Computed properties of Sc3TaIr8 (R3m)

Sc3TaIr8 was built from Sc3ZrIr8 (R3m; itself made from ScIr2 by substitution) by replacing Zr by Ta.

How was it computed?
We optimised the atoms and lattice with plane-wave r2SCAN in our DFT code, keeping the symmetry. We then ran PBEsol (VASP) on the result. For comparison we relaxed it with LDA (our DFT code) and the machine-learned potential MACE-MPA-0.

Computing times, on virtual CPUs of a shared Intel Xeon (Granite Rapids) server
Method | k-points | One run
r2SCAN (our DFT code) | 7×7×7 | 4.5 min on 2 CPUs
r2SCAN (VASP) | 7×7×7 | not given
LDA (our DFT code) | 7×7×7 | 3.3 min on 1 CPU
PBEsol (VASP) | 7×7×7 | not given
SCAN (VASP) | 7×7×7 | not given
MACE-MPA-0 | n/a | under 1 s on 1 CPU
One run is the wall time to compute the 12-atom cell from scratch, at fixed geometry with those k-points, plus any analysis of its bands, orbitals and charges, which differs between methods.

A machine-learned potential finds that this structure, once disturbed, distorts and gains at least 56 meV per atom. The density of states is a broadened average over interpolated bands, and can be 20% or more from the value at the Fermi level itself.

Where are the atoms?
data_Sc3TaIr8
_symmetry_space_group_name_H-M 'R3m'
_symmetry_Int_Tables_number 160
_cell_length_a 5.184
_cell_length_b 5.184
_cell_length_c 25.401
_cell_angle_alpha 90
_cell_angle_beta 90
_cell_angle_gamma 120
loop_
_atom_site_label
_atom_site_fract_x
_atom_site_fract_y
_atom_site_fract_z
Sc1 0 0 0.8753
Sc2 0 0 0.0014
Sc3 0 0 0.3734
Ta1 0 0 0.494
Ir1 0.3362 0.1681 0.1061
Ir2 0 0 0.688
Ir3 0.1675 0.3349 0.2703
Ir4 0 0 0.1885

What is known of its stability?
At 0 K, MACE-MPA-0 finds it unstable, with imaginary vibration at the zone centre (down to 62i cm⁻¹).

What does the calculation predict?
Property | Method and value
Formation energy (eV/atom) | r2SCAN gives −0.651, LDA gives −0.582, MACE-MPA-0 gives −0.600
Volume per atom (Å³) | r2SCAN gives 16.42, LDA gives 15.88, MACE-MPA-0 gives 16.52
Density of states within 0.4 eV of E_F (states/eV per atom) | r2SCAN gives 0.78, LDA gives 0.81, PBEsol gives 0.85

It has no band gap in r2SCAN, and the states at the Fermi level are mainly Ir d.